Computed properties of AuMn5 (Cmmm)

This crystal was derived from AuCu5 (Cmmm) by replacing Cu by Mn.

Structure relaxed by r2SCAN in our DFT code. Also run on that structure: rVV10 (VASP). Relaxed separately: the hybrid HSEsol (our DFT code) and the machine-learned potential SevenNet-0.

Computing times, on virtual CPUs of a shared AMD EPYC server
Method | k-points | One run
r2SCAN (our DFT code) | 11×11×10 | 1.7 min on 2 CPUs
rVV10 (VASP) | 11×11×10 | not given
r2SCAN (our DFT code, second run) | 11×11×10 | 57 s on 2 CPUs
HSEsol (our DFT code) | 9×9×8 | 52 s on 16 CPUs
SevenNet-0 | n/a | under 1 s on 1 CPU
PBEsol+DMFT (w2dynamics) | 10×10×10 | not given
One run is the wall time to compute the 6-atom cell from scratch, at fixed geometry with those k-points, plus any analysis of its bands, orbitals and charges, which differs between methods. DMFT's k-points and times are for primitive cells, which can have fewer atoms, and one run covers its bands and all the iterations of its loop.

r2SCAN tends to overstate a metal's moments. The formation energy's elemental references include antiferromagnetic fcc Mn. HSEsol tends to make a metal's bands too wide and its moments too large, so a GGA is often nearer to measurement. HSEsol is HSE06's screened hybrid on PBEsol in place of PBE. The density of states is a broadened average over interpolated bands, and can be 20% or more from the value at the Fermi level itself. Bulk AuMn5 was computed with parallel spins. At its relaxed geometry under PBEsol, the lower of two antiparallel starts ends within 15 meV per magnetic atom, so the true order is left open. That test may not hold for r2SCAN, which finds much larger moments.

The crystal is orthorhombic (Cmmm). Its primitive cell in POSCAR format:
AuMn5
1.0
1.9772 -6.1475 0
1.9772 6.1475 0
0 0 3.8798
Mn Au
5 1
Direct
0 0 0
0.67 0.33 0
0.33 0.67 0
0.8371 0.1629 0.5
0.1629 0.8371 0.5
0.5 0.5 0.5

At 0 K, r2SCAN finds no imaginary vibration at the zone centre, though SevenNet-0 finds it unstable, with imaginary vibration in a supercell of 48 atoms (down to 56i cm⁻¹).

Property | r2SCAN | HSEsol | SevenNet-0 | rVV10
Formation energy (eV/atom) | 0.006 | n/a | 0.251 | n/a
Spin moment per atom (μB) | 3.27 | 3.57 | n/a | 2.94
Volume per atom (Å³) | 15.72 | 16.57 | 13.10 | n/a
Bulk modulus (GPa) | n/a | n/a | 96 | n/a
Density of states at E_F (states/eV per atom) | 0.69 | 0.41 | n/a | 1.13
Highest phonon at Γ (cm⁻¹) | 234 | n/a | 282 | n/a

It has no band gap in r2SCAN, and the states at the Fermi level are mainly Mn d. It has none in HSEsol either. Dynamical mean-field theory (PBEsol+DMFT in w2dynamics; U = 6 eV and J = 0.76 eV on Mn d) describes the paramagnet at 600 K. Such results depend on U and J. The paramagnet is a metal whose carriers scatter strongly off the large moments of Mn, so no mass enhancement is given. It has unscreened d moments of up to 3.7 μB.